Relaxed structures: GeSiCSn

Films of GeSiCSn with (11-20) faces were cut to different thicknesses. Each has the bulk's composition, and bare surfaces. Indices refer to the conventional cell of the ordered crystal (R3m). The in-plane lattice was held at the bulk's, and all atoms relaxed.

The (11-20) surface of GeSiCSn (R3m), 3.7 Å film, relaxed in PBEsol (VASP):
8
Lattice="6.4867 0.0001 0 -2.1391 6.0869 0 0 0 14.8625" pbc="T T F"
Ge -1.002 5.072 5.986
C 3.596 2.274 6.807
Sn 3.089 0.286 7.241
Si 5.168 3.02 7.225
Sn 2.019 3.33 7.621
Si 4.099 6.063 7.638
C 2.527 5.318 8.055
Ge 0.067 2.028 8.877

The (11-20) surface of GeSiCSn (R3m), 7.4 Å film, relaxed in PBEsol (VASP):
16
Lattice="6.4867 0.0001 0 -2.1391 6.0869 0 0 0 18.5874" pbc="T T F"
Ge -1.352 5.404 5.921
C 3.541 2.245 6.773
Si 5.078 3.159 6.811
Sn 3.21 0.141 6.87
Si 4.223 5.869 8.191
C 2.432 5.316 8.324
Ge 0.004 2.151 8.406
Sn 2.429 3.107 8.392
Sn 3.498 0.063 10.195
Ge -1.066 5.194 10.182
C 3.502 2.273 10.263
Si 5.292 2.825 10.397
Sn 2.14 3.184 11.717
Si 6.148 0.116 11.776
C 2.471 5.288 11.815
Ge -0.282 2.361 12.666
